Relaxed structures: PtAgCuAl

Biaxial strain was applied to PtAgCuAl in the (001) plane. Positive strain is tensile. Indices refer to the conventional cell of the ordered crystal (Pmmm). On the tetragonal axes of the simpler crystal in which Al and Cu aren't told apart, (001) is of the type {100}. The atoms and the rest of the lattice relaxed, so that the only stress is the imposed one.

PtAgCuAl (Pmmm), -1% biaxial strain in the (001) plane, relaxed in PBEsol (Quantum ESPRESSO) (doubtful):
{"group": "Pmmm", "cell": {"a": 3.542, "b": 3.832, "c": 4.138}, "sites": [["Ag", "1d", 0.5, 0, 0.5], ["Al", "1a", 0, 0, 0], ["Cu", "1g", 0, 0.5, 0.5], ["Pt", "1f", 0.5, 0.5, 0]]}

PtAgCuAl (Pmmm), +1% biaxial strain in the (001) plane, relaxed in PBEsol (Quantum ESPRESSO) (doubtful):
{"group": "Pmmm", "cell": {"a": 3.614, "b": 3.909, "c": 4.039}, "sites": [["Ag", "1d", 0.5, 0, 0.5], ["Al", "1a", 0, 0, 0], ["Cu", "1g", 0, 0.5, 0.5], ["Pt", "1f", 0.5, 0.5, 0]]}

PtAgCuAl (Pmmm), +2% biaxial strain in the (001) plane, relaxed in PBEsol (Quantum ESPRESSO) (doubtful):
{"group": "Pmmm", "cell": {"a": 3.65, "b": 3.948, "c": 3.994}, "sites": [["Ag", "1d", 0.5, 0, 0.5], ["Al", "1a", 0, 0, 0], ["Cu", "1g", 0, 0.5, 0.5], ["Pt", "1f", 0.5, 0.5, 0]]}

PtAgCuAl (Pmmm), +2% biaxial strain in the (001) plane, other dimensions held, relaxed in PBEsol (Quantum ESPRESSO) (doubtful):
{"group": "Pmmm", "cell": {"a": 3.65, "b": 3.948, "c": 4.089}, "sites": [["Ag", "1d", 0.5, 0, 0.5], ["Al", "1a", 0, 0, 0], ["Cu", "1g", 0, 0.5, 0.5], ["Pt", "1f", 0.5, 0.5, 0]]}
